Relaxed structures: K2S2O5

One point defect at a time was put into K2S2O5: O vacancy (site 1 of 3); S vacancy (next to 2 O); K vacancy (site 2 of 2). The perfect cell has 36 atoms. Its lattice was held, and the atoms relaxed.

K2S2O5 (P21/m), relaxed in r2SCAN:
{"group": "P2_1/m", "cell": {"a": 6.989, "b": 6.156, "c": 7.519, "beta": 102.32}, "sites": [["K", "2e", 0.1429, 0.75, 0.1705], ["K", "2e", 0.2859, 0.25, 0.5695], ["O", "2e", 0.1473, 0.75, 0.5379], ["O", "4f", 0.1335, 0.5512, 0.8175], ["O", "4f", 0.4263, 0.0505, 0.2734], ["S", "2e", 0.1987, 0.75, 0.7384], ["S", "2e", 0.4707, 0.25, 0.1752]]}

A neutral O vacancy (site 1 of 3) in K2S2O5 (P21/m), 36-atom cell, relaxed in r2SCAN:
35
Lattice="5.3572 0 7.3662 -6.9889 6.1557 -0.026 -6.9889 -6.1557 -0.026" pbc="T T T"
K -6.233 4.617 1.087
K -6.268 -1.539 1.166
O -1.194 0.341 1.309
S -3.98 1.52 1.283
S -10.969 1.558 1.257
O -8.183 2.737 1.283
O -8.21 -3.372 1.461
O -8.21 0.294 1.461
S -8.797 1.565 1.932
O -4.46 -3.367 1.993
O -11.451 0.332 1.974
O -4.46 0.289 1.993
S -1.808 1.513 1.958
O -4.462 2.745 2
K -9.793 -1.539 3.138
K -2.669 -1.539 3.227
O -1.807 1.408 3.427
O -8.796 1.67 3.401
O 0.224 -1.539 3.963
K 1.099 1.476 4.232
K -5.89 1.602 4.206
S -6.869 -1.539 5.156
O -4.182 -2.774 5.328
O -4.182 -0.303 5.328
S 0.223 -1.539 5.436
O 2.853 -0.312 5.389
O -4.136 3.39 5.363
O -7.438 -0.295 5.797
O -0.449 3.373 5.823
O -0.375 -2.76 6.007
S -4.726 -1.539 6.011
O -0.375 -0.317 6.007
K -2.35 -4.591 6.103
S 2.38 -1.539 6.108
K -2.35 1.513 6.103

A neutral O vacancy (site 1 of 3) in K2S2O5 (P21/m), 36-atom cell, relaxed in PBEsol:
35
Lattice="5.4149 0 7.4609 -7.0134 6.1347 -0.0632 -7.0134 -6.1347 -0.0632" pbc="T T T"
K -6.272 -1.534 1.144
K -6.253 4.601 1.078
S -11 1.563 1.238
O -8.196 2.715 1.195
O -1.183 0.352 1.258
S -3.986 1.505 1.302
O -8.242 -3.331 1.443
O -8.242 0.263 1.443
S -8.809 1.561 1.896
O -4.464 -3.337 2.022
O -11.492 0.329 1.951
O -4.464 0.27 2.022
S -1.796 1.507 1.959
O -4.479 2.739 2.014
K -9.841 -1.534 3.062
K -2.68 -1.534 3.249
O -1.757 1.36 3.433
O -8.77 1.707 3.37
O 0.207 -1.534 4.021
K -5.884 1.594 4.234
K 1.129 1.473 4.297
S -6.87 -1.534 5.193
O -4.172 -2.776 5.337
O -4.172 -0.291 5.337
O -4.119 3.368 5.338
O 2.895 -0.301 5.401
S 0.249 -1.534 5.502
O -7.427 -0.282 5.849
O -0.414 3.35 5.912
S -4.717 -1.534 6.026
K -2.334 -4.575 6.114
O -0.336 -2.762 6.096
S 2.429 -1.534 6.132
O -0.336 -0.305 6.096
K -2.334 1.508 6.114

A neutral S vacancy (next to 2 O) in K2S2O5 (P21/m), 36-atom cell, relaxed in r2SCAN:
35
Lattice="5.3572 0 7.3662 -6.9889 6.1557 -0.026 -6.9889 -6.1557 -0.026" pbc="T T T"
S -3.917 1.557 1.178
K -6.207 4.559 1.175
O -8.128 -3.448 1.328
K -6.262 -1.535 1.253
O -1.183 0.264 1.339
O -8.242 2.74 1.304
O -8.271 0.297 1.422
S -11.023 1.556 1.375
O -4.427 0.306 1.818
S -1.775 1.495 1.901
S -8.834 1.555 1.949
O -4.387 2.755 1.944
O -11.465 0.301 2.064
O -4.483 -3.401 2.188
K -9.667 -1.584 3.155
K -2.737 -1.488 3.172
O -1.804 1.482 3.377
O -8.784 1.625 3.423
O -6.883 -1.464 3.9
O 0.181 -1.569 3.952
K -5.9 1.491 4.076
K 0.966 1.47 4.237
O -4.38 -0.499 5.043
S -6.653 -1.533 5.343
O -4.145 3.378 5.328
S 0.191 -1.567 5.425
O 2.84 -0.32 5.426
O -5.084 -1.669 5.595
O -0.402 -2.785 6.005
O -7.133 -0.33 6.024
O -0.407 -0.34 5.99
O -0.162 3.386 5.973
K -2.195 -4.738 6.136
S 2.358 -1.572 6.101
K -2.598 1.269 6.064

A neutral S vacancy (next to 2 O) in K2S2O5 (P21/m), 36-atom cell, relaxed in PBEsol:
35
Lattice="5.4149 0 7.4609 -7.0134 6.1347 -0.0632 -7.0134 -6.1347 -0.0632" pbc="T T T"
S -3.917 1.557 1.18
K -6.208 4.538 1.163
O -8.144 -3.424 1.261
K -6.266 -1.532 1.26
O -1.173 0.253 1.31
O -8.267 2.734 1.254
O -8.304 0.278 1.377
S -11.057 1.55 1.371
O -4.429 0.295 1.813
S -8.851 1.546 1.92
S -1.758 1.491 1.887
O -4.388 2.755 1.962
O -11.497 0.283 2.055
O -4.493 -3.386 2.236
K -9.688 -1.584 3.121
K -2.747 -1.469 3.167
O -1.758 1.478 3.372
O -8.767 1.618 3.401
O -6.908 -1.436 3.917
O 0.165 -1.572 4.01
K -5.895 1.497 4.082
K 0.972 1.445 4.299
O -4.371 -0.462 5.004
O -4.132 3.36 5.329
S -6.635 -1.512 5.36
S 0.204 -1.568 5.491
O 2.869 -0.305 5.472
O -5.045 -1.625 5.573
O -0.077 3.369 6.041
O -0.377 -2.795 6.09
S 2.39 -1.567 6.147
O -7.115 -0.312 6.065
O -0.395 -0.336 6.069
K -2.628 1.218 6.097
K -2.166 -4.741 6.161

A neutral K vacancy (site 2 of 2) in K2S2O5 (P21/m), 36-atom cell, spin-polarized, relaxed in r2SCAN:
35
Lattice="5.3572 0 7.3662 -6.9889 6.1557 -0.026 -6.9889 -6.1557 -0.026" pbc="T T T"
O -8.335 -3.185 1.187
O -8.335 0.107 1.187
O -1.149 0.542 1.224
S -11.005 1.429 1.248
O -8.138 2.536 1.198
K -6.151 -1.539 1.324
S -4.016 1.649 1.274
K -6.52 4.617 1.322
S -8.769 1.368 1.814
S -1.78 1.709 1.84
O -11.457 0.175 1.92
O -4.469 2.902 1.946
O -4.525 -3.532 1.987
O -4.525 0.454 1.987
K -9.7 -1.539 3.146
O -8.679 1.326 3.28
O -1.69 1.752 3.306
O -6.935 -1.539 3.982
O 0.369 -1.539 4.046
K 1.073 1.474 4.204
K -5.916 1.604 4.178
O -4.309 -2.78 5.402
S -6.946 -1.539 5.449
O -4.309 -0.297 5.402
O 2.932 -0.307 5.393
O -4.056 3.385 5.367
S 0.328 -1.539 5.511
K -2.333 -4.472 5.971
O -7.498 -0.312 6.033
K -2.333 1.394 5.971
O -0.256 -2.765 6.082
S -4.762 -1.539 6.072
S 2.495 -1.539 6.128
O -0.256 -0.313 6.082
O -0.51 3.39 6.059

A neutral K vacancy (site 2 of 2) in K2S2O5 (P21/m), 36-atom cell, spin-polarized, relaxed in PBEsol:
35
Lattice="5.4149 0 7.4609 -7.0134 6.1347 -0.0632 -7.0134 -6.1347 -0.0632" pbc="T T T"
O -8.177 2.563 1.125
O -8.354 -3.186 1.154
O -8.354 0.119 1.154
O -1.163 0.505 1.188
S -11.033 1.424 1.236
K -6.179 -1.534 1.315
S -4.02 1.643 1.299
K -6.514 4.601 1.324
S -8.784 1.393 1.78
S -1.771 1.674 1.844
O -11.476 0.168 1.928
O -4.55 -3.505 1.996
O -4.55 0.438 1.996
O -4.463 2.899 1.991
K -9.695 -1.534 3.099
O -8.653 1.369 3.253
O -1.64 1.698 3.316
O -6.963 -1.534 3.995
O 0.367 -1.534 4.086
K -5.911 1.58 4.2
K 1.103 1.487 4.263
O -4.292 -2.783 5.402
O -4.292 -0.285 5.402
O 2.966 -0.295 5.415
O -4.047 3.362 5.352
S -6.939 -1.534 5.472
S 0.345 -1.534 5.559
K -2.319 -4.459 6.001
K -2.319 1.392 6.001
O -0.23 -2.767 6.145
S -4.745 -1.534 6.08
O -7.489 -0.3 6.07
O -0.23 -0.301 6.145
O -0.476 3.368 6.133
S 2.529 -1.534 6.153
